Relaxed structures: Ga2AlPAs2

Films of Ga2AlPAs2 with (11-20) faces were cut to different thicknesses. Each has the bulk's composition, and bare surfaces. Indices refer to the conventional cell of the ordered crystal (P3m1). The in-plane lattice was held at the bulk's, and all atoms relaxed.

The (11-20) surface of Ga2AlPAs2 (P3m1), 10.0 Å film, relaxed in PBE:
30
Lattice="9.7997 0 0 0 6.9362 0 0 0 21.0092" pbc="T T F"
As 0.733 1.096 6.213
As 4.096 5.713 6.208
P 7.315 3.45 6.425
Ga 3.087 0.902 6.896
Al 9.575 3.213 6.961
Ga 6.408 5.547 7.014
Al 0.019 0.13 8.396
Ga 3.364 4.74 8.403
P 7.432 0.105 8.541
As 4.174 2.402 8.492
Ga 6.664 2.404 8.484
As 0.873 4.746 8.488
As 0.806 1.223 10.505
Ga 3.301 1.24 10.505
P 7.413 3.54 10.505
Al 0.014 3.572 10.505
As 4.166 5.844 10.505
Ga 6.664 5.854 10.505
P 7.432 0.105 12.469
As 4.174 2.402 12.517
Ga 6.664 2.404 12.525
As 0.873 4.746 12.521
Al 0.019 0.13 12.613
Ga 3.364 4.74 12.607
Al 9.575 3.213 14.048
Ga 6.408 5.547 13.995
Ga 3.087 0.902 14.113
P 7.315 3.45 14.584
As 0.733 1.096 14.796
As 4.096 5.713 14.802
